Computed properties of AsPTe3 (P2/m)

AsPTe3 was derived from As2Te3 (R-3m) by replacing 50% of the As by P in an ordered pattern.

We optimised the atoms and lattice with plane-wave r2SCAN+D3(BJ) in our DFT code, keeping the symmetry. For comparison we relaxed it with the hybrid HSE06+D3(BJ) (our DFT code), rVV10 (our DFT code) and the machine-learned potential PET-MAD-S 1.6+D3(BJ).

Computing times, on virtual CPUs of a shared AMD EPYC server
Method | k-points | One run
r2SCAN+D3(BJ) (our DFT code) | 6×4×3 | 77 s on 1 CPU
r2SCAN+D3(BJ) (VASP) | 6×4×3 | not given
rVV10 (our DFT code) | 6×4×3 | 49 s on 1 CPU
rSCAN (GPAW) | 6×4×3 | not given
HSE12s (VASP) | 3×2×2 | not given
HSE06+D3(BJ) (our DFT code) | 4×3×2 | 49 s on 2 CPUs
PET-MAD-S 1.6+D3(BJ) | n/a | under 1 s on 1 CPU
One run is the wall time to compute the 10-atom cell from scratch, at fixed geometry with those k-points, plus any analysis of its bands, orbitals and charges, which differs between methods. Semilocal runs correct the energies, forces and stresses of HSE06+D3(BJ) (our DFT code) for a coarse k-mesh, and a single run's time leaves them out.

Spin-orbit coupling is left out of the properties listed below, though the crystal holds Te. The formation energy's elemental references include orthorhombic P. HSE06+D3(BJ) (our DFT code): In tests on layered crystals, this functional made a layer's own lattice about 1% too small, and put the layers about 3% too close. The HSE06+D3(BJ) k-mesh is coarse, which can put its gap about 0.1 eV off.

The crystal is monoclinic (P2/m). Its primitive cell in POSCAR format:
AsPTe3
1.0
-1.9828 -3.4344 0
-5.9691 3.4462 -0.0073
1.9813 -1.1439 -9.915
P As Te
2 2 6
Direct
0.5 0.1049 0.8207
0.5 0.8951 0.1793
0 0.6077 0.8169
0 0.3923 0.1831
0 0 0
0.5 0.5 0
0 0.7892 0.335
0.5 0.2666 0.3427
0 0.2108 0.665
0.5 0.7334 0.6573

Property | r2SCAN+D3(BJ) | HSE06+D3(BJ) | rVV10 | PET-MAD-S 1.6+D3(BJ)
Band gap (eV) | 0.13 | 0.12 | 0.00 | n/a
Formation energy (eV/atom) | 0.107 | 0.097 | 0.101 | 0.080
Volume per atom (Å³) | 27.11 | 24.86 | 28.52 | 26.85
Bulk modulus (GPa) | n/a | n/a | 38 | 36
Shear modulus (GPa) | n/a | n/a | 22 | 20

At 0 K, r2SCAN+D3(BJ) finds it unstable, with imaginary vibration at the zone centre (down to 78i cm⁻¹). In r2SCAN+D3(BJ) it is unstable against its elements.